Tetragonal TiMoSn from first principles

The starting structure is a calculated one from the Alexandria database (agm001001968).

How was it computed?
Structure relaxed by r2SCAN in our DFT code. Also run on that structure: the hybrid HSE06 (our DFT code). Relaxed separately: PBEsol (our DFT code) and the machine-learned potential SevenNet-0.

Computing times, on virtual CPUs of a shared AMD EPYC server
Method | k-points | One run
r2SCAN (our DFT code) | 11×11×11 | 61 s on 1 CPU
r2SCAN (VASP) | 11×11×11 | not given
PBEsol (our DFT code) | 11×11×11 | 49 s on 1 CPU
r2SCAN+D3(BJ) (our DFT code) | 11×11×11 | 53 s on 1 CPU
SCAN+rVV10 (VASP) | 11×11×11 | not given
HSE06 (our DFT code) | 10×10×10 | 59 s on 16 CPUs
SevenNet-0 | n/a | under 1 s on 1 CPU
One run is the wall time to compute the 6-atom cell from scratch, at fixed geometry with those k-points, plus any analysis of its bands, orbitals and charges, which differs between methods.

HSE06 tends to make a metal's bands too wide and its moments too large, so a GGA is often nearer to measurement. The density of states is a broadened average over interpolated bands, and can be 20% or more from the value at the Fermi level itself.

Where are the atoms?
The crystal is tetragonal (I4/mmm). Its primitive cell in POSCAR format:
TiMoSn
1.0
0 -3.1681 0
-3.1681 0 0
1.5841 -1.5841 -11.3779
Ti Mo Sn
2 2 2
Direct
0.1468 0.8532 0.7063
0.8532 0.1468 0.2937
0.2827 0.7173 0.4347
0.7173 0.2827 0.5653
0.4364 0.5636 0.1271
0.5636 0.4364 0.8729

What does the calculation predict?
Formation energy (eV/atom): r2SCAN gives −0.165, PBEsol gives −0.202, SevenNet-0 gives −0.250
Volume per atom (Å³): r2SCAN gives 19.03, PBEsol gives 18.60, SevenNet-0 gives 19.94
Bulk modulus (GPa): PBEsol gives 130, SevenNet-0 gives 120
Density of states at E_F (states/eV per atom): r2SCAN gives 0.73, HSE06 gives 0.54, PBEsol gives 0.77
Shear modulus (GPa): PBEsol gives 54, SevenNet-0 gives 21
Debye temperature from elasticity (K): PBEsol gives 332, SevenNet-0 gives 211
Highest phonon at Γ (cm⁻¹): PBEsol gives 270, SevenNet-0 gives 214

It has no band gap in r2SCAN. It has none in HSE06 either.

What is known of its stability?
At 0 K, PBEsol finds no imaginary vibration at the zone centre.